Orthorhombic V6NiPt3 from first principles

This crystal was derived from V3Ni2 (I4/mmm) by replacing 75% of the Ni by Pt in an ordered pattern.

VASP relaxed the cell in r2SCAN, with PBE PAW potentials (V_sv, Ni, Pt), a 500 eV cutoff, Gaussian smearing of 0.1 eV. A copy was also relaxed with the machine-learned potential PET-OMat-S and SOGGA (VASP).

Computing times, on virtual CPUs of a shared Intel Xeon server
Method | k-points | One run
r2SCAN (VASP) | 13×12×12 | 10 min on 16 CPUs
SOGGA (VASP) | 13×12×12 | 3.8 min on 16 CPUs
PET-OMat-S | n/a | under 1 s on 1 CPU
One run is the wall time to compute the 10-atom cell from scratch, at fixed geometry with those k-points, plus any analysis of its bands, orbitals and charges, which differs between methods.

The properties listed below are for a state with no moment on Ni. SOGGA is a GGA for solids, which keeps the gradient expansion to second order. The density of states is a broadened average over interpolated bands, and can be 20% or more from the value at the Fermi level itself. The k-mesh alone changes the proportions of a cell here by 10.6%, so axial ratios and single lattice constants are uncertain by about that much.

The crystal is orthorhombic (Amm2). Its primitive cell in fractional coordinates:
a, b, c = 3.725, 3.717, 9.959 Å; α, β, γ = 100.75°, 90°, 90°
V 0 0.0024 0.0049
V 0.5 0.5025 0.0049
V 0 0.1965 0.393
V 0.5 0.6965 0.393
V 0.5 0.3004 0.6009
V 0 0.8003 0.6006
Pt 0 0.4028 0.8055
Pt 0.5 0.9022 0.8044
Pt 0.5 0.0989 0.1979
Ni 0 0.5975 0.195

Method | Formation energy (eV/atom) | Volume per atom (Å³) | Bulk modulus (GPa) | Density of states within 0.4 eV of E_F (states/eV per atom)
r2SCAN | −0.407 | 13.55 | n/a | 0.85
PET-OMat-S | −0.366 | 13.74 | 213 | n/a
SOGGA | −0.380 | 13.19 | n/a | 0.89

It has no band gap in r2SCAN, and the states at the Fermi level are mainly V d.

At 0 K, PET-OMat-S finds no imaginary vibration in a supercell of 40 atoms.